Relaxed structures: PbGe2Si5

A uniaxial stress strained PbGe2Si5 along [001]. Positive strain is tensile. Indices refer to the conventional cell of the ordered crystal (Pmm2). On the tetragonal axes of the simpler crystal in which Si and Ge aren't told apart, [001] is of the type <001>. The atoms and the rest of the lattice relaxed, so that the only stress is the imposed one.

PbGe2Si5 (Pmm2), -1.2% uniaxial strain along [001], relaxed in r2SCAN (VASP):
{"group": "Pmm2", "cell": {"a": 4.011, "b": 4.015, "c": 11.258}, "sites": [["Ge", "1b", 0, 0.5, 0.6375], ["Ge", "1c", 0.5, 0, 0.8772], ["Pb", "1c", 0.5, 0, 0.3728], ["Si", "1a", 0, 0, 0.226], ["Si", "1a", 0, 0, 0.7575], ["Si", "1b", 0, 0.5, 0.1128], ["Si", "1d", 0.5, 0.5, 0.5187], ["Si", "1d", 0.5, 0.5, 0.9974]]}

PbGe2Si5 (Pmm2), -1.2% uniaxial strain along [001], relaxed in PBEsol (VASP):
{"group": "Pmm2", "cell": {"a": 4.007, "b": 4.007, "c": 11.238}, "sites": [["Ge", "1b", 0, 0.5, 0.1228], ["Ge", "1c", 0.5, 0, 0.3621], ["Pb", "1b", 0, 0.5, 0.6275], ["Si", "1a", 0, 0, 0.2422], ["Si", "1a", 0, 0, 0.7749], ["Si", "1c", 0.5, 0, 0.8877], ["Si", "1d", 0.5, 0.5, 0.0023], ["Si", "1d", 0.5, 0.5, 0.4806]]}

PbGe2Si5 (Pmm2), +1.2% uniaxial strain along [001], relaxed in r2SCAN (VASP) (doubtful: the k-mesh, or the interpolation on it, may be too coarse):
{"group": "Pmm2", "cell": {"a": 3.985, "b": 3.986, "c": 11.532}, "sites": [["Ge", "1b", 0, 0.5, 0.6374], ["Ge", "1c", 0.5, 0, 0.8771], ["Pb", "1c", 0.5, 0, 0.3728], ["Si", "1a", 0, 0, 0.2261], ["Si", "1a", 0, 0, 0.7575], ["Si", "1b", 0, 0.5, 0.1128], ["Si", "1d", 0.5, 0.5, 0.5189], ["Si", "1d", 0.5, 0.5, 0.9975]]}

PbGe2Si5 (Pmm2), +1.2% uniaxial strain along [001], relaxed in PBEsol (VASP):
{"group": "Pmm2", "cell": {"a": 3.978, "b": 3.981, "c": 11.511}, "sites": [["Ge", "1b", 0, 0.5, 0.1229], ["Ge", "1c", 0.5, 0, 0.3626], ["Pb", "1b", 0, 0.5, 0.6275], ["Si", "1a", 0, 0, 0.2425], ["Si", "1a", 0, 0, 0.7741], ["Si", "1c", 0.5, 0, 0.8874], ["Si", "1d", 0.5, 0.5, 0.0024], ["Si", "1d", 0.5, 0.5, 0.4808]]}

PbGe2Si5 (Pmm2), +2.4% uniaxial strain along [001], relaxed in r2SCAN (VASP) (doubtful: the k-mesh, or the interpolation on it, may be too coarse):
{"group": "Pmm2", "cell": {"a": 3.971, "b": 3.974, "c": 11.668}, "sites": [["Ge", "1b", 0, 0.5, 0.123], ["Ge", "1c", 0.5, 0, 0.3627], ["Pb", "1b", 0, 0.5, 0.6274], ["Si", "1a", 0, 0, 0.2425], ["Si", "1a", 0, 0, 0.774], ["Si", "1c", 0.5, 0, 0.8873], ["Si", "1d", 0.5, 0.5, 0.0024], ["Si", "1d", 0.5, 0.5, 0.4807]]}

PbGe2Si5 (Pmm2), +2.4% uniaxial strain along [001], relaxed in PBEsol (VASP):
{"group": "Pmm2", "cell": {"a": 3.965, "b": 3.968, "c": 11.647}, "sites": [["Ge", "1b", 0, 0.5, 0.1229], ["Ge", "1c", 0.5, 0, 0.3626], ["Pb", "1b", 0, 0.5, 0.6275], ["Si", "1a", 0, 0, 0.2425], ["Si", "1a", 0, 0, 0.774], ["Si", "1c", 0.5, 0, 0.8874], ["Si", "1d", 0.5, 0.5, 0.0024], ["Si", "1d", 0.5, 0.5, 0.4808]]}

PbGe2Si5 (Pmm2), +2.4% uniaxial strain along [001], other dimensions held, relaxed in r2SCAN (VASP) (doubtful: the k-mesh, or the interpolation on it, may be too coarse):
{"group": "Pmm2", "cell": {"a": 3.998, "b": 4.002, "c": 11.668}, "sites": [["Ge", "1b", 0, 0.5, 0.6374], ["Ge", "1c", 0.5, 0, 0.8771], ["Pb", "1c", 0.5, 0, 0.3728], ["Si", "1a", 0, 0, 0.2261], ["Si", "1a", 0, 0, 0.7575], ["Si", "1b", 0, 0.5, 0.1128], ["Si", "1d", 0.5, 0.5, 0.5189], ["Si", "1d", 0.5, 0.5, 0.9975]]}

PbGe2Si5 (Pmm2), +2.4% uniaxial strain along [001], other dimensions held, relaxed in PBEsol (VASP):
{"group": "Pmm2", "cell": {"a": 3.991, "b": 3.994, "c": 11.647}, "sites": [["Ge", "1b", 0, 0.5, 0.1229], ["Ge", "1c", 0.5, 0, 0.3626], ["Pb", "1b", 0, 0.5, 0.6275], ["Si", "1a", 0, 0, 0.2424], ["Si", "1a", 0, 0, 0.774], ["Si", "1c", 0.5, 0, 0.8874], ["Si", "1d", 0.5, 0.5, 0.0024], ["Si", "1d", 0.5, 0.5, 0.4808]]}
